Computed properties of InVP2I2 (Pm)

The starting structure is that of TiSe2 (P-3m1), with Se replaced by equal parts of P and I and Ti replaced by equal parts of In and V in one ordered arrangement.

How was it computed?
PBE+D3(BJ): plane-wave DFT (VASP), gave the structure
G0W0@PBEsol: many-body GW (VASP), at the PBE+D3(BJ) geometry
HSE06: hybrid DFT (VASP), at the PBE+D3(BJ) geometry

Computing times, on virtual CPUs of a shared server
Method | k-points | One run
PBE+D3(BJ) (VASP) | 4×7×5 | 97 s on 1 CPU
r2SCAN (VASP) | 4×7×5 | 5.1 min on 1 CPU
HSE06 (VASP) | 2×4×3 | 43 min on 2 CPUs
G0W0@PBEsol (VASP) | 2×3×2 | 11 min on 6 CPUs
One run is the wall time to compute the 6-atom cell from scratch, at fixed geometry with those k-points, plus any analysis of its bands, orbitals and charges, which differs between methods.

A machine-learned potential finds that this structure, once disturbed, distorts and gains at least 8 meV per atom. The G0W0@PBEsol k-mesh misses a band edge, which was reached by a step of 0.13 eV along the PBE+D3(BJ) bands. Spin-orbit coupling is left out of the properties listed below, though the crystal holds I. The formation energy's elemental references include the I2 molecule and orthorhombic P.

What does the calculation predict?
Band gap (eV): PBE+D3(BJ) gives 0.05, G0W0@PBEsol gives 0.35, HSE06 gives 0.31
Formation energy (eV/atom): PBE+D3(BJ) gives −0.167
Volume per atom (Å³): PBE+D3(BJ) gives 24.85

The machine-learned potential SevenNet-0+D3(BJ) has no result, as it relaxes the parent to another structure.

Where are the atoms?
The crystal is monoclinic (Pm). Its primitive cell in JSON:
{"lattice_angstrom": [[6.7004, 0.0, 0.0475], [0.0, 3.7595, 0.0], [0.0648, 0.0, 5.9198]], "species": ["P", "P", "V", "In", "I", "I"], "fractional": [[0.2924, 0.0, 0.7236], [0.1343, 0.5, 0.2565], [0.0714, 0.0, 0.035], [0.44, 0.5, 0.9649], [0.8767, 0.5, 0.7549], [0.6852, 0.0, 0.2651]]}